Relaxed structures: InCu3O2

Biaxial strain was applied to InCu3O2 in the (0001) plane. Positive strain is tensile. Indices refer to the conventional cell of the ordered crystal (R-3m). The atoms and the rest of the lattice relaxed, so that the only stress is the imposed one.

InCu3O2 (R-3m), +1.2% biaxial strain in the (0001) plane, relaxed in PBEsol:
{"group": "R-3m", "cell": {"a": 5.803, "c": 9.584}, "sites": [["Cu", "9d", 0, 0.5, 0.5], ["In", "3b", 0, 0, 0.5], ["O", "6c", 0, 0, 0.2434]]}

InCu3O2 (R-3m), +2.4% biaxial strain in the (0001) plane, relaxed in PBEsol:
{"group": "R-3m", "cell": {"a": 5.872, "c": 9.429}, "sites": [["Cu", "9d", 0, 0.5, 0.5], ["In", "3b", 0, 0, 0.5], ["O", "6c", 0, 0, 0.2391]]}

InCu3O2 (R-3m), +3.6% biaxial strain in the (0001) plane, relaxed in PBEsol:
{"group": "R-3m", "cell": {"a": 5.941, "c": 9.263}, "sites": [["Cu", "9d", 0, 0.5, 0.5], ["In", "3b", 0, 0, 0.5], ["O", "6c", 0, 0, 0.2343]]}

InCu3O2 (R-3m), +3.6% biaxial strain in the (0001) plane, other dimensions held, relaxed in PBEsol:
{"group": "R-3m", "cell": {"a": 5.941, "c": 9.728}, "sites": [["Cu", "9d", 0, 0.5, 0.5], ["In", "3b", 0, 0, 0.5], ["O", "6c", 0, 0, 0.2341]]}
